Computed properties of MgLa2TaO6 (R-3)

MgLa2TaO6 was derived from MgLa2NbO6 (R-3) by replacing Nb by Ta.

The geometry is from r2SCAN (VASP, 520 eV cutoff) under symmetry constraints. Single-point runs followed with r2SCAN+SOC (VASP). Values from the machine-learned potential PET-OMat-S follow a separate relaxation.

Computing times, on virtual CPUs of a shared Intel Xeon server
Method | k-points | One run
r2SCAN (VASP) | 7×7×7 | not given
r2SCAN (GPAW) | 7×7×7 | 8.1 min on 8 CPUs
mBEEF (VASP) | 7×7×7 | not given
LAK (VASP) | 7×7×7 | not given
r2SCAN+SOC (VASP) | 7×7×7 | not given
PET-OMat-S | n/a | under 1 s on 1 CPU
One run is the wall time to compute the 10-atom cell from scratch, at fixed geometry with those k-points, plus any analysis of its bands, orbitals and charges, which differs between methods.

The density of states is a broadened average over interpolated bands, and can be 20% or more from the value at the Fermi level itself. A review of the runs doubts the band gap, density of states and formation energy from r2SCAN (VASP), mBEEF (VASP) and LAK (VASP), as a missing or small moment may come from starting with too little spin, or none.

The crystal is trigonal (R-3). Its primitive cell in extended XYZ format, in Å:
10
Lattice="2.8798 1.6626 4.4162 -2.8798 1.6626 4.4162 0 -3.3253 4.4162" pbc="T T T"
O 1.667 0.436 5.55
O -1.667 -0.436 7.698
O -1.211 1.225 5.55
O 1.211 -1.225 7.698
O -0.456 -1.661 5.55
O 0.456 1.661 7.698
Mg 0 0 0
Ta 0 0 6.624
La 0 0 3.352
La 0 0 9.897

Property | Method and value
Band gap (eV) | r2SCAN gives 0.00, r2SCAN+SOC gives 0.63
Formation energy (eV/atom) | r2SCAN gives −3.383
Volume per atom (Å³) | r2SCAN gives 12.69, PET-OMat-S gives 12.94
Bulk modulus (GPa) | PET-OMat-S gives 150
Density of states at E_F (states/eV per atom) | r2SCAN gives 0.41

It has no band gap in r2SCAN. The hybrid HSE06 in the program VASP has no result, as it failed a test of convergence.

At 0 K, PET-OMat-S finds no imaginary vibration in a supercell of 80 atoms.